Relaxed structures: CaAl4

In CaAl4, one Ca atom in 9 was replaced by Sc, Cd or La. All runs used one cell of 45 atoms, in which the atoms and the lattice relaxed.

CaAl4 (I4/mmm), relaxed in r2SCAN (our DFT code):
{"group": "I4/mmm", "cell": {"a": 4.334, "c": 11.186}, "sites": [["Al", "4d", 0, 0.5, 0.25], ["Al", "4e", 0, 0, 0.3862], ["Ca", "2a", 0, 0, 0]]}

CaAl4 (I4/mmm), relaxed in PBEsol (our DFT code):
{"group": "I4/mmm", "cell": {"a": 4.295, "c": 11.224}, "sites": [["Al", "4d", 0, 0.5, 0.25], ["Al", "4e", 0, 0, 0.3872], ["Ca", "2a", 0, 0, 0]]}

CaAl4 (I4/mmm), relaxed in BEEF-vdW (VASP):
{"group": "I4/mmm", "cell": {"a": 4.339, "c": 11.247}, "sites": [["Al", "4d", 0, 0.5, 0.25], ["Al", "4e", 0, 0, 0.3866], ["Ca", "2a", 0, 0, 0]]}

CaAl4 (I4/mmm), relaxed in r2SCAN+SOC (our DFT code):
{"group": "I4/mmm", "cell": {"a": 4.334, "c": 11.187}, "sites": [["Al", "4d", 0, 0.5, 0.25], ["Al", "4e", 0, 0, 0.3862], ["Ca", "2a", 0, 0, 0]]}

CaAl4 (I4/mmm), relaxed in HSE06 (our DFT code):
{"group": "I4/mmm", "cell": {"a": 4.345, "c": 11.196}, "sites": [["Al", "4d", 0, 0.5, 0.25], ["Al", "4e", 0, 0, 0.3863], ["Ca", "2a", 0, 0, 0]]}

Sc substituting for Ca in CaAl4 (I4/mmm), 1 in 9, relaxed in r2SCAN (our DFT code):
{"group": "I4/mmm", "cell": {"a": 12.925, "c": 11.185}, "sites": [["Al", "4d", 0, 0.5, 0.25], ["Al", "4e", 0, 0, 0.3874], ["Al", "16k", 0.1669, 0.3331, 0.25], ["Al", "16m", 0.1652, 0.1652, 0.1126], ["Al", "16n", 0, 0.1644, 0.2494], ["Al", "16n", 0, 0.3326, 0.3861], ["Ca", "8h", 0.1669, 0.1669, 0.5], ["Ca", "8i", 0, 0.3334, 0], ["Sc", "2a", 0, 0, 0]]}

Sc substituting for Ca in CaAl4 (I4/mmm), 1 in 9, relaxed in PBEsol (our DFT code):
{"group": "I4/mmm", "cell": {"a": 12.795, "c": 11.241}, "sites": [["Al", "4d", 0, 0.5, 0.25], ["Al", "4e", 0, 0, 0.3884], ["Al", "16k", 0.1672, 0.3328, 0.25], ["Al", "16m", 0.1648, 0.1648, 0.1115], ["Al", "16n", 0, 0.1648, 0.2497], ["Al", "16n", 0, 0.3329, 0.3873], ["Ca", "8h", 0.1673, 0.1673, 0.5], ["Ca", "8i", 0, 0.3331, 0], ["Sc", "2a", 0, 0, 0]]}

Sc substituting for Ca in CaAl4 (I4/mmm), 1 in 9, relaxed in BEEF-vdW (VASP):
{"group": "I4/mmm", "cell": {"a": 12.934, "c": 11.254}, "sites": [["Al", "4d", 0, 0.5, 0.25], ["Al", "4e", 0, 0, 0.3878], ["Al", "16k", 0.1671, 0.3329, 0.25], ["Al", "16m", 0.165, 0.165, 0.1122], ["Al", "16n", 0, 0.1644, 0.2493], ["Al", "16n", 0, 0.3326, 0.3865], ["Ca", "8h", 0.1671, 0.1671, 0.5], ["Ca", "8i", 0, 0.3333, 0], ["Sc", "2a", 0, 0, 0]]}

Sc substituting for Ca in CaAl4 (I4/mmm), 1 in 9, relaxed in r2SCAN+SOC (our DFT code):
{"group": "I4/mmm", "cell": {"a": 12.928, "c": 11.179}, "sites": [["Al", "4d", 0, 0.5, 0.25], ["Al", "4e", 0, 0, 0.3873], ["Al", "16k", 0.1669, 0.3331, 0.25], ["Al", "16m", 0.1652, 0.1652, 0.1126], ["Al", "16n", 0, 0.1644, 0.2493], ["Al", "16n", 0, 0.3326, 0.3861], ["Ca", "8h", 0.1668, 0.1668, 0.5], ["Ca", "8i", 0, 0.3334, 0], ["Sc", "2a", 0, 0, 0]]}

Sc substituting for Ca in CaAl4 (I4/mmm), 1 in 9, relaxed in HSE06 (our DFT code):
{"group": "I4/mmm", "cell": {"a": 12.957, "c": 11.193}, "sites": [["Al", "4d", 0, 0.5, 0.25], ["Al", "4e", 0, 0, 0.3873], ["Al", "16k", 0.1669, 0.3331, 0.25], ["Al", "16m", 0.1652, 0.1652, 0.1126], ["Al", "16n", 0, 0.1644, 0.2492], ["Al", "16n", 0, 0.3326, 0.3861], ["Ca", "8h", 0.1669, 0.1669, 0.5], ["Ca", "8i", 0, 0.3336, 0], ["Sc", "2a", 0, 0, 0]]}

Cd substituting for Ca in CaAl4 (I4/mmm), 1 in 9, relaxed in r2SCAN (our DFT code):
{"group": "I4/mmm", "cell": {"a": 12.9, "c": 11.32}, "sites": [["Al", "4d", 0, 0.5, 0.25], ["Al", "4e", 0, 0, 0.3883], ["Al", "16k", 0.1683, 0.3317, 0.25], ["Al", "16m", 0.1629, 0.1629, 0.1127], ["Al", "16n", 0, 0.1672, 0.2531], ["Al", "16n", 0, 0.3343, 0.3872], ["Ca", "8h", 0.1689, 0.1689, 0.5], ["Ca", "8i", 0, 0.3323, 0], ["Cd", "2a", 0, 0, 0]]}

Cd substituting for Ca in CaAl4 (I4/mmm), 1 in 9, relaxed in PBEsol (our DFT code):
{"group": "I4/mmm", "cell": {"a": 12.794, "c": 11.336}, "sites": [["Al", "4d", 0, 0.5, 0.25], ["Al", "4e", 0, 0, 0.3891], ["Al", "16k", 0.1683, 0.3317, 0.25], ["Al", "16m", 0.1625, 0.1625, 0.112], ["Al", "16n", 0, 0.1674, 0.2537], ["Al", "16n", 0, 0.3346, 0.388], ["Ca", "8h", 0.1691, 0.1691, 0.5], ["Ca", "8i", 0, 0.3321, 0], ["Cd", "2a", 0, 0, 0]]}

Cd substituting for Ca in CaAl4 (I4/mmm), 1 in 9, relaxed in BEEF-vdW (VASP):
{"group": "I4/mmm", "cell": {"a": 12.938, "c": 11.36}, "sites": [["Al", "4d", 0, 0.5, 0.25], ["Al", "4e", 0, 0, 0.3882], ["Al", "16k", 0.1682, 0.3318, 0.25], ["Al", "16m", 0.1633, 0.1633, 0.1127], ["Al", "16n", 0, 0.1674, 0.253], ["Al", "16n", 0, 0.3344, 0.3873], ["Ca", "8h", 0.1687, 0.1687, 0.5], ["Ca", "8i", 0, 0.3323, 0], ["Cd", "2a", 0, 0, 0]]}

Cd substituting for Ca in CaAl4 (I4/mmm), 1 in 9, relaxed in r2SCAN+SOC (our DFT code):
{"group": "I4/mmm", "cell": {"a": 12.904, "c": 11.314}, "sites": [["Al", "4d", 0, 0.5, 0.25], ["Al", "4e", 0, 0, 0.3882], ["Al", "16k", 0.1683, 0.3317, 0.25], ["Al", "16m", 0.163, 0.163, 0.1128], ["Al", "16n", 0, 0.1672, 0.253], ["Al", "16n", 0, 0.3343, 0.3872], ["Ca", "8h", 0.1688, 0.1688, 0.5], ["Ca", "8i", 0, 0.3323, 0], ["Cd", "2a", 0, 0, 0]]}

Cd substituting for Ca in CaAl4 (I4/mmm), 1 in 9, relaxed in HSE06 (our DFT code):
{"group": "I4/mmm", "cell": {"a": 12.935, "c": 11.329}, "sites": [["Al", "4d", 0, 0.5, 0.25], ["Al", "4e", 0, 0, 0.388], ["Al", "16k", 0.1683, 0.3317, 0.25], ["Al", "16m", 0.1632, 0.1632, 0.1126], ["Al", "16n", 0, 0.1671, 0.2526], ["Al", "16n", 0, 0.3342, 0.3872], ["Ca", "8h", 0.1686, 0.1686, 0.5], ["Ca", "8i", 0, 0.3324, 0], ["Cd", "2a", 0, 0, 0]]}

La substituting for Ca in CaAl4 (I4/mmm), 1 in 9, relaxed in r2SCAN (our DFT code):
{"group": "I4/mmm", "cell": {"a": 13.029, "c": 11.156}, "sites": [["Al", "4d", 0, 0.5, 0.25], ["Al", "4e", 0, 0, 0.3852], ["Al", "16k", 0.1664, 0.3336, 0.25], ["Al", "16m", 0.1678, 0.1678, 0.1138], ["Al", "16n", 0, 0.1665, 0.2487], ["Al", "16n", 0, 0.333, 0.3857], ["Ca", "8h", 0.1657, 0.1657, 0.5], ["Ca", "8i", 0, 0.3336, 0], ["La", "2a", 0, 0, 0]]}

La substituting for Ca in CaAl4 (I4/mmm), 1 in 9, relaxed in PBEsol (our DFT code):
{"group": "I4/mmm", "cell": {"a": 12.902, "c": 11.197}, "sites": [["Al", "4d", 0, 0.5, 0.25], ["Al", "4e", 0, 0, 0.3865], ["Al", "16k", 0.1666, 0.3334, 0.25], ["Al", "16m", 0.1677, 0.1677, 0.1126], ["Al", "16n", 0, 0.1659, 0.2482], ["Al", "16n", 0, 0.3326, 0.3867], ["Ca", "8h", 0.1657, 0.1657, 0.5], ["Ca", "8i", 0, 0.3337, 0], ["La", "2a", 0, 0, 0]]}

La substituting for Ca in CaAl4 (I4/mmm), 1 in 9, relaxed in BEEF-vdW (VASP):
{"group": "I4/mmm", "cell": {"a": 13.042, "c": 11.213}, "sites": [["Al", "4d", 0, 0.5, 0.25], ["Al", "4e", 0, 0, 0.3857], ["Al", "16k", 0.1665, 0.3335, 0.25], ["Al", "16m", 0.1677, 0.1677, 0.1134], ["Al", "16n", 0, 0.1662, 0.2483], ["Al", "16n", 0, 0.3328, 0.386], ["Ca", "8h", 0.1657, 0.1657, 0.5], ["Ca", "8i", 0, 0.3335, 0], ["La", "2a", 0, 0, 0]]}

La substituting for Ca in CaAl4 (I4/mmm), 1 in 9, relaxed in r2SCAN+SOC (our DFT code):
{"group": "I4/mmm", "cell": {"a": 13.035, "c": 11.15}, "sites": [["Al", "4d", 0, 0.5, 0.25], ["Al", "4e", 0, 0, 0.3851], ["Al", "16k", 0.1664, 0.3336, 0.25], ["Al", "16m", 0.1678, 0.1678, 0.1138], ["Al", "16n", 0, 0.1665, 0.2487], ["Al", "16n", 0, 0.333, 0.3857], ["Ca", "8h", 0.1657, 0.1657, 0.5], ["Ca", "8i", 0, 0.3336, 0], ["La", "2a", 0, 0, 0]]}

La substituting for Ca in CaAl4 (I4/mmm), 1 in 9, relaxed in HSE06 (our DFT code):
{"group": "I4/mmm", "cell": {"a": 13.053, "c": 11.166}, "sites": [["Al", "4d", 0, 0.5, 0.25], ["Al", "4e", 0, 0, 0.3853], ["Al", "16k", 0.1664, 0.3336, 0.25], ["Al", "16m", 0.1678, 0.1678, 0.1137], ["Al", "16n", 0, 0.1663, 0.2485], ["Al", "16n", 0, 0.333, 0.3858], ["Ca", "8h", 0.1657, 0.1657, 0.5], ["Ca", "8i", 0, 0.3335, 0], ["La", "2a", 0, 0, 0]]}
